Relaxed structures: SrCaAg2As2

Superlattices of SrCaAg2As2 and SrCaAg2P2 were built with (0001) interfaces. Each has n planes of As and then n of P, and n was varied. Each stands free: its atoms and lattice relaxed, so the two kinds of layer share one in-plane lattice. The two pure crystals are given unstrained, in the same structure.

SrCaAg2As2 (P-3m1), relaxed in PBEsol (GPAW):
{"group": "P-3m1", "cell": {"a": 4.46, "c": 7.97}, "sites": [["Ag", "2d", "1/3", "2/3", 0.2708], ["As", "2d", "1/3", "2/3", 0.7409], ["Ca", "1b", 0, 0, 0.5], ["Sr", "1a", 0, 0, 0]]}

SrCaAg2As2 (P-3m1), relaxed in AM05 (VASP):
{"group": "P-3m1", "cell": {"a": 4.461, "c": 7.99}, "sites": [["Ag", "2d", "1/3", "2/3", 0.2712], ["As", "2d", "1/3", "2/3", 0.74], ["Ca", "1b", 0, 0, 0.5], ["Sr", "1a", 0, 0, 0]]}

SrCaAg2As2 (P-3m1), relaxed in HSE06 (VASP):
{"group": "P-3m1", "cell": {"a": 4.51, "c": 8.089}, "sites": [["Ag", "2d", "1/3", "2/3", 0.2699], ["As", "2d", "1/3", "2/3", 0.7414], ["Ca", "1b", 0, 0, 0.5], ["Sr", "1a", 0, 0, 0]]}

SrCaAg2As2 (P-3m1), relaxed in HSEsol (VASP):
{"group": "P-3m1", "cell": {"a": 4.46, "c": 7.974}, "sites": [["Ag", "2d", "1/3", "2/3", 0.2702], ["As", "2d", "1/3", "2/3", 0.7412], ["Ca", "1b", 0, 0, 0.5], ["Sr", "1a", 0, 0, 0]]}

SrCaAg2As2 (P-3m1), relaxed in LDA (SIESTA):
{"group": "P-3m1", "cell": {"a": 4.442, "c": 7.791}, "sites": [["Ag", "2d", "1/3", "2/3", 0.2745], ["As", "2d", "1/3", "2/3", 0.7405], ["Ca", "1b", 0, 0, 0.5], ["Sr", "1a", 0, 0, 0]]}

SrCaAg2AsP (P3m1), 1 + 1 superlattice, relaxed in PBEsol (GPAW):
{"group": "P3m1", "cell": {"a": 4.394, "c": 7.948}, "sites": [["Ag", "1b", "1/3", "2/3", 0.2714], ["Ag", "1c", "2/3", "1/3", 0.7324], ["As", "1c", "2/3", "1/3", 0.2574], ["Ca", "1a", 0, 0, 0.5038], ["P", "1b", "1/3", "2/3", 0.7384], ["Sr", "1a", 0, 0, 0.9966]]}

SrCaAg2AsP (P3m1), 1 + 1 superlattice, relaxed in AM05 (VASP):
{"group": "P3m1", "cell": {"a": 4.393, "c": 7.967}, "sites": [["Ag", "1b", "1/3", "2/3", 0.271], ["Ag", "1c", "2/3", "1/3", 0.7315], ["As", "1c", "2/3", "1/3", 0.2589], ["Ca", "1a", 0, 0, 0.5038], ["P", "1b", "1/3", "2/3", 0.7384], ["Sr", "1a", 0, 0, 0.9964]]}

SrCaAg2AsP (P3m1), 1 + 1 superlattice, relaxed in HSE06 (VASP):
{"group": "P3m1", "cell": {"a": 4.447, "c": 8.053}, "sites": [["Ag", "1b", "1/3", "2/3", 0.2694], ["Ag", "1c", "2/3", "1/3", 0.7319], ["As", "1c", "2/3", "1/3", 0.2585], ["Ca", "1a", 0, 0, 0.5034], ["P", "1b", "1/3", "2/3", 0.7404], ["Sr", "1a", 0, 0, 0.9964]]}

SrCaAg2AsP (P3m1), 1 + 1 superlattice, relaxed in HSEsol (VASP):
{"group": "P3m1", "cell": {"a": 4.398, "c": 7.943}, "sites": [["Ag", "1b", "1/3", "2/3", 0.2699], ["Ag", "1c", "2/3", "1/3", 0.732], ["As", "1c", "2/3", "1/3", 0.2582], ["Ca", "1a", 0, 0, 0.5034], ["P", "1b", "1/3", "2/3", 0.7399], ["Sr", "1a", 0, 0, 0.9966]]}

SrCaAg2AsP (P3m1), 1 + 1 superlattice, relaxed in LDA (SIESTA) (doubtful: this method may have relaxed the cell to another structure than the given one):
{"group": "P3m1", "cell": {"a": 4.376, "c": 7.716}, "sites": [["Ag", "1b", "1/3", "2/3", 0.2933], ["Ag", "1c", "2/3", "1/3", 0.7405], ["As", "1c", "2/3", "1/3", 0.2411], ["Ca", "1a", 0, 0, 0.5047], ["P", "1b", "1/3", "2/3", 0.7193], ["Sr", "1a", 0, 0, 0.0011]]}

SrCaAg2AsP (P-3m1), 2 + 2 superlattice, relaxed in PBEsol (GPAW):
{"group": "P-3m1", "cell": {"a": 4.394, "c": 15.894}, "sites": [["Ag", "2d", "1/3", "2/3", 0.1367], ["Ag", "2d", "1/3", "2/3", 0.6325], ["As", "2d", "1/3", "2/3", 0.8687], ["Ca", "2c", 0, 0, 0.2537], ["P", "2d", "1/3", "2/3", 0.3717], ["Sr", "1a", 0, 0, 0], ["Sr", "1b", 0, 0, 0.5]]}

SrCaAg2AsP (P-3m1), 2 + 2 superlattice, relaxed in AM05 (VASP):
{"group": "P-3m1", "cell": {"a": 4.393, "c": 15.93}, "sites": [["Ag", "2d", "1/3", "2/3", 0.1368], ["Ag", "2d", "1/3", "2/3", 0.6328], ["As", "2d", "1/3", "2/3", 0.8683], ["Ca", "2c", 0, 0, 0.2538], ["P", "2d", "1/3", "2/3", 0.3714], ["Sr", "1a", 0, 0, 0], ["Sr", "1b", 0, 0, 0.5]]}

SrCaAg2AsP (P-3m1), 2 + 2 superlattice, relaxed in HSE06 (VASP):
{"group": "P-3m1", "cell": {"a": 4.447, "c": 16.11}, "sites": [["Ag", "2d", "1/3", "2/3", 0.1363], ["Ag", "2d", "1/3", "2/3", 0.6324], ["As", "2d", "1/3", "2/3", 0.8689], ["Ca", "2c", 0, 0, 0.2535], ["P", "2d", "1/3", "2/3", 0.3721], ["Sr", "1a", 0, 0, 0], ["Sr", "1b", 0, 0, 0.5]]}

SrCaAg2AsP (P-3m1), 2 + 2 superlattice, relaxed in LDA (SIESTA):
{"group": "P-3m1", "cell": {"a": 4.371, "c": 15.578}, "sites": [["Ag", "2d", "1/3", "2/3", 0.1384], ["Ag", "2d", "1/3", "2/3", 0.6336], ["As", "2d", "1/3", "2/3", 0.869], ["Ca", "2c", 0, 0, 0.2532], ["P", "2d", "1/3", "2/3", 0.371], ["Sr", "1a", 0, 0, 0], ["Sr", "1b", 0, 0, 0.5]]}

SrCaAg2P2 (P-3m1), relaxed in PBEsol (GPAW):
{"group": "P-3m1", "cell": {"a": 4.321, "c": 7.93}, "sites": [["Ag", "2d", "1/3", "2/3", 0.2677], ["Ca", "1b", 0, 0, 0.5], ["P", "2d", "1/3", "2/3", 0.7398], ["Sr", "1a", 0, 0, 0]]}

SrCaAg2P2 (P-3m1), relaxed in AM05 (VASP):
{"group": "P-3m1", "cell": {"a": 4.319, "c": 7.946}, "sites": [["Ag", "2d", "1/3", "2/3", 0.268], ["Ca", "1b", 0, 0, 0.5], ["P", "2d", "1/3", "2/3", 0.7391], ["Sr", "1a", 0, 0, 0]]}

SrCaAg2P2 (P-3m1), relaxed in HSE06 (VASP):
{"group": "P-3m1", "cell": {"a": 4.378, "c": 8.023}, "sites": [["Ag", "2d", "1/3", "2/3", 0.2674], ["Ca", "1b", 0, 0, 0.5], ["P", "2d", "1/3", "2/3", 0.7405], ["Sr", "1a", 0, 0, 0]]}

SrCaAg2P2 (P-3m1), relaxed in HSEsol (VASP):
{"group": "P-3m1", "cell": {"a": 4.332, "c": 7.918}, "sites": [["Ag", "2d", "1/3", "2/3", 0.2675], ["Ca", "1b", 0, 0, 0.5], ["P", "2d", "1/3", "2/3", 0.7402], ["Sr", "1a", 0, 0, 0]]}

SrCaAg2P2 (P-3m1), relaxed in LDA (SIESTA):
{"group": "P-3m1", "cell": {"a": 4.296, "c": 7.805}, "sites": [["Ag", "2d", "1/3", "2/3", 0.2693], ["Ca", "1b", 0, 0, 0.5], ["P", "2d", "1/3", "2/3", 0.7391], ["Sr", "1a", 0, 0, 0]]}
